Relaxed structures: W2Si14GeC15

A second Ge atom was put on C sites at different distances from the first, in Ge-doped WSi7C8. All runs used one cell of 32 atoms, in which the atoms and the lattice relaxed.

W2Si14GeC15 (Cm), relaxed in r2SCAN:
{"group": "Cm", "cell": {"a": 11.055, "b": 6.243, "c": 11.739, "beta": 117.11}, "sites": [["C", "2a", 0.0039, 0, 0.0061], ["C", "2a", 0.2085, 0, 0.7515], ["C", "2a", 0.26, 0.5, 0.5088], ["C", "2a", 0.2603, 0, 0.519], ["C", "2a", 0.2917, 0.5, 0.2351], ["C", "2a", 0.2984, 0, 0.247], ["C", "2a", 0.4955, 0, 0.9976], ["C", "4b", 0.0254, 0.2489, 0.2392], ["C", "4b", 0.2462, 0.2446, 0.0014], ["C", "4b", 0.4642, 0.2504, 0.7547], ["C", "4b", 0.4944, 0.257, 0.4914], ["Ge", "2a", 0.2104, 0.5, 0.7452], ["Si", "2a", 0.0987, 0.5, 0.5334], ["Si", "2a", 0.115, 0, 0.5654], ["Si", "2a", 0.1913, 0.5, 0.0546], ["Si", "2a", 0.1978, 0, 0.0669], ["Si", "2a", 0.4063, 0, 0.8129], ["Si", "2a", 0.4302, 0.5, 0.824], ["Si", "4b", 0.1526, 0.2259, 0.8215], ["Si", "4b", 0.3694, 0.251, 0.569], ["Si", "4b", 0.4017, 0.2552, 0.307], ["Si", "4b", 0.4407, 0.2494, 0.0596], ["W", "2a", 0.1689, 0.5, 0.3155], ["W", "2a", 0.1699, 0, 0.3213]]}

W2Si14GeC15 (Cm), relaxed in PBEsol:
{"group": "Cm", "cell": {"a": 11.034, "b": 6.247, "c": 11.708, "beta": 117.06}, "sites": [["C", "2a", 0.0049, 0, 0.0065], ["C", "2a", 0.2095, 0, 0.7514], ["C", "2a", 0.2598, 0, 0.5178], ["C", "2a", 0.2603, 0.5, 0.5079], ["C", "2a", 0.2896, 0.5, 0.2352], ["C", "2a", 0.2972, 0, 0.2481], ["C", "2a", 0.4961, 0, 0.9974], ["C", "4b", 0.0261, 0.2486, 0.2403], ["C", "4b", 0.2475, 0.2448, 0.0023], ["C", "4b", 0.4651, 0.2496, 0.7546], ["C", "4b", 0.4943, 0.2578, 0.4919], ["Ge", "2a", 0.2115, 0.5, 0.7438], ["Si", "2a", 0.0973, 0.5, 0.5306], ["Si", "2a", 0.1152, 0, 0.5653], ["Si", "2a", 0.1916, 0.5, 0.0547], ["Si", "2a", 0.1986, 0, 0.0676], ["Si", "2a", 0.4067, 0, 0.8122], ["Si", "2a", 0.4324, 0.5, 0.8243], ["Si", "4b", 0.1537, 0.2257, 0.8218], ["Si", "4b", 0.3697, 0.2508, 0.569], ["Si", "4b", 0.4001, 0.2558, 0.3083], ["Si", "4b", 0.4414, 0.2495, 0.0592], ["W", "2a", 0.1642, 0.5, 0.3143], ["W", "2a", 0.1654, 0, 0.3199]]}

WSi7GeC7 (Cm), close pair, relaxed in r2SCAN:
{"group": "Cm", "cell": {"a": 11.246, "b": 6.422, "c": 11.827, "beta": 118.31}, "sites": [["C", "2a", 0.045, 0.5, 0.7566], ["C", "2a", 0.2614, 0, 0.5205], ["C", "2a", 0.4414, 0, 0.2379], ["C", "2a", 0.4526, 0.5, 0.2565], ["C", "2a", 0.4959, 0, 0.9998], ["C", "2a", 0.4973, 0.5, 0.0079], ["C", "4b", 0.0041, 0.2583, 0.4973], ["C", "4b", 0.2224, 0.2302, 0.2482], ["C", "4b", 0.2527, 0.2579, 0.0061], ["C", "4b", 0.2913, 0.2487, 0.7598], ["Ge", "2a", 0.0362, 0, 0.7493], ["Ge", "2a", 0.2325, 0.5, 0.4688], ["Si", "2a", 0.3543, 0, 0.0586], ["Si", "2a", 0.3667, 0.5, 0.0749], ["Si", "2a", 0.39, 0.5, 0.8228], ["Si", "2a", 0.4062, 0, 0.8175], ["Si", "2a", 0.4533, 0, 0.5691], ["Si", "2a", 0.4537, 0.5, 0.5364], ["Si", "4b", 0.1134, 0.2459, 0.0587], ["Si", "4b", 0.1671, 0.2741, 0.8246], ["Si", "4b", 0.1982, 0.2355, 0.5739], ["Si", "4b", 0.4131, 0.2405, 0.3139], ["W", "2a", 0.1243, 0.5, 0.2337], ["W", "2a", 0.1606, 0, 0.3165]]}

WSi7GeC7 (Cm), close pair, relaxed in PBEsol:
{"group": "Cm", "cell": {"a": 11.228, "b": 6.405, "c": 11.801, "beta": 118.23}, "sites": [["C", "2a", 0.1959, 0, 0.7424], ["C", "2a", 0.2031, 0.5, 0.7617], ["C", "2a", 0.2408, 0, 0.4796], ["C", "2a", 0.2881, 0, 0.2434], ["C", "2a", 0.4897, 0, 0.9923], ["C", "2a", 0.4972, 0.5, 0.9987], ["C", "4b", 0.0062, 0.2595, 0.5025], ["C", "4b", 0.0312, 0.2476, 0.2399], ["C", "4b", 0.2474, 0.2422, 0.9934], ["C", "4b", 0.4749, 0.2295, 0.7538], ["Ge", "2a", 0.2627, 0.5, 0.5327], ["Ge", "2a", 0.2863, 0.5, 0.2516], ["Si", "2a", 0.066, 0.5, 0.1769], ["Si", "2a", 0.0893, 0, 0.1822], ["Si", "2a", 0.2927, 0, 0.9245], ["Si", "2a", 0.2969, 0.5, 0.9415], ["Si", "2a", 0.3839, 0, 0.4308], ["Si", "2a", 0.4179, 0.5, 0.4651], ["Si", "4b", 0.0561, 0.256, 0.9419], ["Si", "4b", 0.0988, 0.26, 0.6859], ["Si", "4b", 0.1232, 0.2348, 0.4252], ["Si", "4b", 0.3424, 0.2257, 0.1749], ["W", "2a", 0.343, 0, 0.6829], ["W", "2a", 0.3901, 0.5, 0.7667]]}

WSi7GeC7 (Cm), middle pair, relaxed in r2SCAN:
{"group": "Cm", "cell": {"a": 11.3, "b": 6.382, "c": 11.81, "beta": 117.73}, "sites": [["C", "2a", 0.0079, 0, 0.0143], ["C", "2a", 0.2093, 0, 0.7572], ["C", "2a", 0.2578, 0.5, 0.5022], ["C", "2a", 0.2965, 0.5, 0.244], ["C", "2a", 0.3071, 0, 0.2512], ["C", "2a", 0.4976, 0, 0.9973], ["C", "4b", 0.02, 0.266, 0.2367], ["C", "4b", 0.2476, 0.2459, 0.0045], ["C", "4b", 0.4678, 0.2554, 0.7601], ["C", "4b", 0.4977, 0.2561, 0.4969], ["Ge", "2a", 0.2145, 0.5, 0.7511], ["Ge", "2a", 0.2444, 0, 0.4863], ["Si", "2a", 0.1019, 0.5, 0.5368], ["Si", "2a", 0.1048, 0, 0.5709], ["Si", "2a", 0.1963, 0.5, 0.0616], ["Si", "2a", 0.2068, 0, 0.0724], ["Si", "2a", 0.4074, 0, 0.8125], ["Si", "2a", 0.4343, 0.5, 0.8309], ["Si", "4b", 0.1547, 0.2263, 0.8249], ["Si", "4b", 0.381, 0.2713, 0.5746], ["Si", "4b", 0.404, 0.2526, 0.3129], ["Si", "4b", 0.4393, 0.2424, 0.0584], ["W", "2a", 0.129, 0, 0.257], ["W", "2a", 0.1562, 0.5, 0.308]]}

WSi7GeC7 (Cm), middle pair, relaxed in PBEsol:
{"group": "Cm", "cell": {"a": 11.281, "b": 6.373, "c": 11.787, "beta": 117.83}, "sites": [["C", "2a", 0.0017, 0, 0.0025], ["C", "2a", 0.1928, 0, 0.7475], ["C", "2a", 0.2029, 0.5, 0.7558], ["C", "2a", 0.2431, 0.5, 0.4988], ["C", "2a", 0.2901, 0, 0.2424], ["C", "2a", 0.4908, 0, 0.9848], ["C", "4b", 0.0022, 0.2562, 0.5025], ["C", "4b", 0.0326, 0.2545, 0.24], ["C", "4b", 0.2516, 0.2464, 0.9945], ["C", "4b", 0.4796, 0.2671, 0.7619], ["Ge", "2a", 0.2579, 0, 0.517], ["Ge", "2a", 0.2853, 0.5, 0.2497], ["Si", "2a", 0.0644, 0.5, 0.1682], ["Si", "2a", 0.0932, 0, 0.1882], ["Si", "2a", 0.292, 0, 0.9268], ["Si", "2a", 0.3034, 0.5, 0.938], ["Si", "2a", 0.3949, 0, 0.428], ["Si", "2a", 0.3989, 0.5, 0.4655], ["Si", "4b", 0.0602, 0.2423, 0.9417], ["Si", "4b", 0.0962, 0.2528, 0.6862], ["Si", "4b", 0.119, 0.2712, 0.4254], ["Si", "4b", 0.3452, 0.2261, 0.1747], ["W", "2a", 0.3443, 0.5, 0.6934], ["W", "2a", 0.3751, 0, 0.7476]]}

WSi7GeC7 (Cm), far pair, relaxed in r2SCAN:
{"group": "Cm", "cell": {"a": 11.069, "b": 6.382, "c": 11.976, "beta": 116.85}, "sites": [["C", "2a", 0.0091, 0, 0.0127], ["C", "2a", 0.2131, 0, 0.754], ["C", "2a", 0.233, 0.5, 0.4861], ["C", "2a", 0.2408, 0, 0.4848], ["C", "2a", 0.292, 0, 0.2525], ["C", "2a", 0.493, 0, 0.998], ["C", "4b", 0.0353, 0.2502, 0.246], ["C", "4b", 0.2526, 0.2409, 0.0047], ["C", "4b", 0.4715, 0.2411, 0.7688], ["C", "4b", 0.4992, 0.2469, 0.4957], ["Ge", "2a", 0.2124, 0.5, 0.7538], ["Ge", "2a", 0.285, 0.5, 0.2497], ["Si", "2a", 0.0661, 0.5, 0.1774], ["Si", "2a", 0.0954, 0, 0.192], ["Si", "2a", 0.2989, 0, 0.9345], ["Si", "2a", 0.3173, 0.5, 0.9667], ["Si", "2a", 0.3835, 0, 0.4338], ["Si", "2a", 0.397, 0.5, 0.4584], ["Si", "4b", 0.0583, 0.2499, 0.9486], ["Si", "4b", 0.0782, 0.2129, 0.6737], ["Si", "4b", 0.1295, 0.2494, 0.4286], ["Si", "4b", 0.3465, 0.222, 0.1824], ["W", "2a", 0.3477, 0, 0.6881], ["W", "2a", 0.3775, 0.5, 0.6684]]}

WSi7GeC7 (Cm), far pair, relaxed in PBEsol:
{"group": "Cm", "cell": {"a": 11.05, "b": 6.361, "c": 11.953, "beta": 116.71}, "sites": [["C", "2a", 0.0101, 0, 0.0134], ["C", "2a", 0.2134, 0, 0.7531], ["C", "2a", 0.2325, 0.5, 0.4857], ["C", "2a", 0.2403, 0, 0.4848], ["C", "2a", 0.292, 0, 0.2537], ["C", "2a", 0.4928, 0, 0.9972], ["C", "4b", 0.0351, 0.2494, 0.2465], ["C", "4b", 0.2526, 0.2404, 0.0044], ["C", "4b", 0.4723, 0.2405, 0.768], ["C", "4b", 0.4988, 0.247, 0.4963], ["Ge", "2a", 0.2158, 0.5, 0.7564], ["Ge", "2a", 0.2834, 0.5, 0.2488], ["Si", "2a", 0.0639, 0.5, 0.1764], ["Si", "2a", 0.0958, 0, 0.1929], ["Si", "2a", 0.299, 0, 0.9335], ["Si", "2a", 0.3194, 0.5, 0.9699], ["Si", "2a", 0.3834, 0, 0.4345], ["Si", "2a", 0.3955, 0.5, 0.4579], ["Si", "4b", 0.0584, 0.2498, 0.9481], ["Si", "4b", 0.079, 0.2144, 0.6739], ["Si", "4b", 0.1291, 0.2497, 0.4287], ["Si", "4b", 0.3463, 0.2207, 0.1821], ["W", "2a", 0.3468, 0, 0.6855], ["W", "2a", 0.3765, 0.5, 0.6685]]}
